Monoclinic Ga2TeSe from first principles

The starting structure is that of GaSe (P6_3/mmc), with 1/2 of the Se replaced by Te in one ordered arrangement.

The geometry is from r2SCAN+D3(BJ) (our DFT code, 500 eV cutoff) under symmetry constraints. Single-point runs followed with the hybrid HSE06+D3(BJ) (our DFT code). Values from rVV10 (our DFT code) follow a separate relaxation.

Computing times, on virtual CPUs of a shared AMD EPYC server
Method | k-points | One run
r2SCAN+D3(BJ) (our DFT code) | 6×4×6 | 2.8 min on 2 CPUs
r2SCAN+D3(BJ) (GPAW) | 6×4×6 | not given
rVV10 (our DFT code) | 6×4×6 | 1.7 min on 2 CPUs
MS0 (VASP) | 6×4×6 | not given
r2SCAN+rVV10 (our DFT code) | 6×4×6 | 63 s on 2 CPUs
HSE12 (our DFT code) | 4×3×4 | 1.8 min on 6 CPUs
HSE06+D3(BJ) (our DFT code) | 4×3×4 | 98 s on 6 CPUs
One run is the wall time to compute the 16-atom cell from scratch, at fixed geometry with those k-points, plus any analysis of its bands, orbitals and charges, which differs between methods. Semilocal runs correct the energies, forces and stresses of HSE12 (our DFT code) and HSE06+D3(BJ) (our DFT code) for a coarse k-mesh, and a single run's time leaves them out.

Spin-orbit coupling is left out of the properties listed below, though the crystal holds Te. The HSE06+D3(BJ) k-mesh is coarse, which can put its gap about 0.05 eV off.

The crystal is monoclinic (C2/m). Its primitive cell in extended XYZ format, in Å:
16
Lattice="0 3.9243 0 -1.2368 0 6.6484 16.9607 -1.9621 0.0974" pbc="T T T"
Ga 5.461 1.962 0.049
Ga 13.251 1.962 3.95
Ga 10.857 1.962 3.508
Ga 1.846 1.962 6.251
Ga 4.867 0 3.238
Ga 13.878 0 0.495
Ga 10.263 0 6.697
Ga 2.473 0 2.795
Se 14.148 0 5.198
Se 9.562 0 4.336
Se 6.162 1.962 2.41
Se 1.576 1.962 1.548
Te 5.709 0 5.753
Te 0.785 0 4.847
Te 14.939 1.962 1.899
Te 10.015 1.962 0.993

At 0 K, rVV10 finds no imaginary vibration at the zone centre.

Property | r2SCAN+D3(BJ) | HSE06+D3(BJ) | rVV10
Band gap (eV) | 0.91 | 1.30 | 0.12
Formation energy (eV/atom) | −0.533 | n/a | −0.430
Volume per atom (Å³) | 27.69 | n/a | 28.87
Bulk modulus (GPa) | n/a | n/a | 28

In r2SCAN+D3(BJ) the gap is indirect; the valence edge is mainly Se p and Te p. The machine-learned potential PET-OMAD-S+D3(BJ) disagrees on the volume per atom, giving 25.56 Å³.

The measured band gap is 1.8 eV (Yu et al., 2024), while HSE06+D3(BJ) gives 1.30 eV.